Relaxed structures: Mn2IrRhCo2Al2

In Mn2IrRhCo2Al2, one Ir atom in 4 was replaced by Ru or In. All runs used one cell of 32 atoms, in which the atoms and the lattice relaxed.

Mn2IrRhCo2Al2 (P-4m2), spin-polarized, relaxed in r2SCAN:
{"group": "P-4m2", "cell": {"a": 4.152, "c": 5.866}, "sites": [["Al", "2g", 0, 0.5, 0.7524], ["Co", "1a", 0, 0, 0], ["Co", "1c", 0.5, 0.5, 0.5], ["Ir", "1d", 0, 0, 0.5], ["Mn", "2g", 0, 0.5, 0.2502], ["Rh", "1b", 0.5, 0.5, 0]]}

Mn2IrRhCo2Al2 (P-4m2), spin-polarized, relaxed in r2SCAN+rVV10:
{"group": "P-4m2", "cell": {"a": 4.14, "c": 5.849}, "sites": [["Al", "2g", 0, 0.5, 0.7525], ["Co", "1a", 0, 0, 0], ["Co", "1c", 0.5, 0.5, 0.5], ["Ir", "1d", 0, 0, 0.5], ["Mn", "2g", 0, 0.5, 0.2502], ["Rh", "1b", 0.5, 0.5, 0]]}

Ru substituting for Ir in Mn2IrRhCo2Al2 (P-4m2), 1 in 4, spin-polarized, relaxed in r2SCAN:
{"group": "I-4m2", "cell": {"a": 8.298, "c": 11.721}, "sites": [["Al", "8i", 0, 0.2503, 0.1265], ["Al", "8i", 0, 0.2506, 0.6266], ["Co", "2c", 0, 0.5, 0.25], ["Co", "2d", 0, 0.5, 0.75], ["Co", "4e", 0, 0, 0.25], ["Co", "8g", 0.2499, 0.2499, 0], ["Ir", "2a", 0, 0, 0], ["Ir", "4f", 0, 0.5, 0.0004], ["Mn", "8i", 0, 0.2476, 0.3766], ["Mn", "8i", 0, 0.2497, 0.8753], ["Rh", "8h", 0.2496, 0.2504, 0.25], ["Ru", "2b", 0, 0, 0.5]]}

Ru substituting for Ir in Mn2IrRhCo2Al2 (P-4m2), 1 in 4, spin-polarized, relaxed in PBEsol:
{"group": "I-4m2", "cell": {"a": 8.226, "c": 11.625}, "sites": [["Al", "8i", 0, 0.25, 0.6267], ["Al", "8i", 0, 0.2503, 0.1269], ["Co", "2c", 0, 0.5, 0.25], ["Co", "2d", 0, 0.5, 0.75], ["Co", "4e", 0, 0, 0.2499], ["Co", "8g", 0.2499, 0.2499, 0], ["Ir", "2a", 0, 0, 0], ["Ir", "4f", 0, 0.5, 0.0004], ["Mn", "8i", 0, 0.2472, 0.3768], ["Mn", "8i", 0, 0.2498, 0.8754], ["Rh", "8h", 0.2497, 0.2503, 0.25], ["Ru", "2b", 0, 0, 0.5]]}

Ru substituting for Ir in Mn2IrRhCo2Al2 (P-4m2), 1 in 4, spin-polarized, relaxed in r2SCAN+rVV10:
{"group": "I-4m2", "cell": {"a": 8.273, "c": 11.687}, "sites": [["Al", "8i", 0, 0.2503, 0.1265], ["Al", "8i", 0, 0.2505, 0.6266], ["Co", "2c", 0, 0.5, 0.25], ["Co", "2d", 0, 0.5, 0.75], ["Co", "4e", 0, 0, 0.25], ["Co", "8g", 0.2499, 0.2499, 0], ["Ir", "2a", 0, 0, 0], ["Ir", "4f", 0, 0.5, 0.0004], ["Mn", "8i", 0, 0.2476, 0.3766], ["Mn", "8i", 0, 0.2497, 0.8752], ["Rh", "8h", 0.2496, 0.2504, 0.25], ["Ru", "2b", 0, 0, 0.5]]}

In substituting for Ir in Mn2IrRhCo2Al2 (P-4m2), 1 in 4, spin-polarized, relaxed in r2SCAN:
{"group": "I-4m2", "cell": {"a": 8.382, "c": 11.854}, "sites": [["Al", "8i", 0, 0.2483, 0.6248], ["Al", "8i", 0, 0.2644, 0.1336], ["Co", "2c", 0, 0.5, 0.25], ["Co", "2d", 0, 0.5, 0.75], ["Co", "4e", 0, 0, 0.2481], ["Co", "8g", 0.2479, 0.2479, 0], ["In", "2a", 0, 0, 0], ["Ir", "2b", 0, 0, 0.5], ["Ir", "4f", 0, 0.5, 0.0006], ["Mn", "8i", 0, 0.2483, 0.3758], ["Mn", "8i", 0, 0.2586, 0.8703], ["Rh", "8h", 0.2495, 0.2505, 0.25]]}

In substituting for Ir in Mn2IrRhCo2Al2 (P-4m2), 1 in 4, spin-polarized, relaxed in PBEsol:
{"group": "I-4m2", "cell": {"a": 8.276, "c": 11.727}, "sites": [["Al", "8i", 0, 0.2493, 0.6259], ["Al", "8i", 0, 0.2601, 0.1321], ["Co", "2c", 0, 0.5, 0.25], ["Co", "2d", 0, 0.5, 0.75], ["Co", "4e", 0, 0, 0.2502], ["Co", "8g", 0.2497, 0.2497, 0], ["In", "2a", 0, 0, 0], ["Ir", "2b", 0, 0, 0.5], ["Ir", "4f", 0, 0.5, 0.0001], ["Mn", "8i", 0, 0.2488, 0.3759], ["Mn", "8i", 0, 0.2536, 0.873], ["Rh", "8h", 0.2499, 0.2501, 0.75]]}

In substituting for Ir in Mn2IrRhCo2Al2 (P-4m2), 1 in 4, spin-polarized, relaxed in r2SCAN+rVV10:
{"group": "I-4m2", "cell": {"a": 8.356, "c": 11.819}, "sites": [["Al", "8i", 0, 0.2484, 0.6249], ["Al", "8i", 0, 0.264, 0.1335], ["Co", "2c", 0, 0.5, 0.25], ["Co", "2d", 0, 0.5, 0.75], ["Co", "4e", 0, 0, 0.2481], ["Co", "8g", 0.2479, 0.2479, 0], ["In", "2a", 0, 0, 0], ["Ir", "2b", 0, 0, 0.5], ["Ir", "4f", 0, 0.5, 0.0006], ["Mn", "8i", 0, 0.2483, 0.3758], ["Mn", "8i", 0, 0.2583, 0.8704], ["Rh", "8h", 0.2495, 0.2505, 0.25]]}
